Monoclinic P2TeS8 from first principles

The starting structure is a calculated one from the Alexandria database (agm005875827).

Structure relaxed by r2SCAN+D3(BJ) in our DFT code. Also run on that structure: the hybrid HSE06+D3(BJ) (our DFT code). Relaxed separately: rVV10 (our DFT code).

Computing times, on virtual CPUs of a shared Intel Xeon server
Method | k-points | One run
r2SCAN+D3(BJ) (our DFT code) | 4×4×5 | 2.6 min on 2 CPUs
r2SCAN+D3(BJ) (GPAW) | 4×4×5 | not given
rVV10 (our DFT code) | 4×4×5 | 1.8 min on 1 CPU
LMBJ (VASP) | 4×4×5 | not given
r2SCAN+D4 (our DFT code) | 4×4×5 | 2 min on 1 CPU
r2SCAN0 (our DFT code) | 2×2×3 | 3.6 min on 1 CPU
HSE06+D3(BJ) (our DFT code) | 2×2×3 | 2 min on 1 CPU
RPA@r2SCAN (VASP) | n/a | not given
One run is the wall time to compute the 11-atom cell from scratch, at fixed geometry with those k-points, plus any analysis of its bands, orbitals and charges, which differs between methods. Semilocal runs correct the energies, forces and stresses of HSE06+D3(BJ) (our DFT code) for a coarse k-mesh, and a single run's time leaves them out. The RPA's time for a cell covers about twenty starts of its program, on the primitive cell and several k-meshes, which count as one run.

A machine-learned potential finds that this structure, once disturbed, distorts and gains at least 61 meV per atom. Spin-orbit coupling is left out of the properties listed below, though the crystal holds Te. The formation energy's elemental references include orthorhombic P and the S8 molecule. The HSE06+D3(BJ) k-mesh is coarse, which can put its gap about 0.05 eV off.

Property | r2SCAN+D3(BJ) | HSE06+D3(BJ) | rVV10
Band gap (eV) | 1.05 | 1.67 | 0.60
Formation energy (eV/atom) | −0.142 | n/a | −0.132
Volume per atom (Å³) | 26.15 | n/a | 25.70
Harmonic-mean electron mass (m_e) | n/a | 0.205 | 0.201
Harmonic-mean hole mass (m_e) | n/a | n/a | 1.71
Highest TO phonon at Γ (cm⁻¹) | n/a | n/a | 548

In r2SCAN+D3(BJ) the gap is nearly direct; the valence edge is mainly S p; the conduction edge is mainly Te p and S p. r2SCAN0 typically makes a semiconductor's gap 0.7 eV too wide. The hybrid r2SCAN0 in our DFT code disagrees on the band gap, giving 2.36 eV. The cohesive energies that follow leave out zero-point motion and spin-orbit coupling. Auxiliary-field quantum Monte Carlo (AFQMC, in our DFT code with VASP) gives a cohesive energy of 3.08 ± 0.08 eV/atom at the r2SCAN+D3(BJ) geometry, while PBEsol gives 3.47, r2SCAN gives 3.03, Hartree-Fock gives 0.98 and the RPA on Hartree-Fock's orbitals gives 2.56.

At 0 K, rVV10 finds it unstable, with imaginary vibration at the zone centre (down to 48i cm⁻¹). The RPA's numerical error is about 5 meV per atom in a crystal with a clear gap and 15 in one without, or at times three times that, so it doesn't resolve smaller differences. In RPA@r2SCAN (VASP), at the r2SCAN+D3(BJ) geometry, this crystal's formation energy from the elements is −0.122 eV/atom.

data_P2TeS8
_symmetry_space_group_name_H-M 'C2/m'
_symmetry_Int_Tables_number 12
_cell_length_a 9.479
_cell_length_b 10.562
_cell_length_c 6.054
_cell_angle_alpha 90
_cell_angle_beta 108.3
_cell_angle_gamma 90
loop_
_atom_site_label
_atom_site_fract_x
_atom_site_fract_y
_atom_site_fract_z
P1 0.2343 0 0.6958
S1 0.2466 0 0.3665
S2 0.5301 0 0.184
S3 0.3559 0.3448 0.2069
Te1 0 0 0